Relaxed structures: Zn2PN3

In Zn2PN3, every N atom was replaced by As or Sb. Each began in the structure of Zn2PN3, and the atoms and the lattice relaxed within its symmetry.

Zn2PN3 (Cmc21), relaxed in r2SCAN (VASP):
{"group": "Cmc2_1", "cell": {"a": 9.336, "b": 5.451, "c": 4.925}, "sites": [["N", "4a", 0, 0.382, 0.6669], ["N", "8b", 0.1441, 0.1964, 0.0952], ["P", "4a", 0, 0.3405, 0.0126], ["Zn", "8b", 0.1649, 0.1592, 0.5004]]}

Zn2PAs3 (Cmc21), relaxed in PBEsol (GPAW):
{"group": "Cmc2_1", "cell": {"a": 11.744, "b": 6.772, "c": 6.447}, "sites": [["As", "4a", 0, 0.3329, 0.3629], ["As", "8b", 0.1617, 0.1809, 0.8826], ["P", "4a", 0, 0.3418, 0.9878], ["Zn", "8b", 0.1658, 0.1583, 0.5067]]}

Zn2PSb3 (Cmc21), relaxed in PBEsol (GPAW):
{"group": "Cmc2_1", "cell": {"a": 12.697, "b": 7.253, "c": 6.975}, "sites": [["P", "4a", 0, 0.344, 0.9931], ["Sb", "4a", 0, 0.3228, 0.3704], ["Sb", "8b", 0.1638, 0.1787, 0.8776], ["Zn", "8b", 0.1677, 0.1584, 0.5054]]}
